Relaxed structures: CdSnO2

In CdSnO2, every Cd atom was replaced by Ge, Sr or Ba. Each began in the structure of CdSnO2, and the atoms and the lattice relaxed within its symmetry.

GeSnO2 (Cmc21), held on the lattice of CdSnO2, relaxed in rVV10:
{"group": "Cmc2_1", "cell": {"a": 4.599, "b": 5.108, "c": 10.805}, "sites": [["Ge", "4a", 0, 0.0194, 0.5007], ["O", "4a", 0, 0.1185, 0.6762], ["O", "4a", 0, 0.3527, 0.0429], ["Sn", "4a", 0, 0.4614, 0.2386]]}
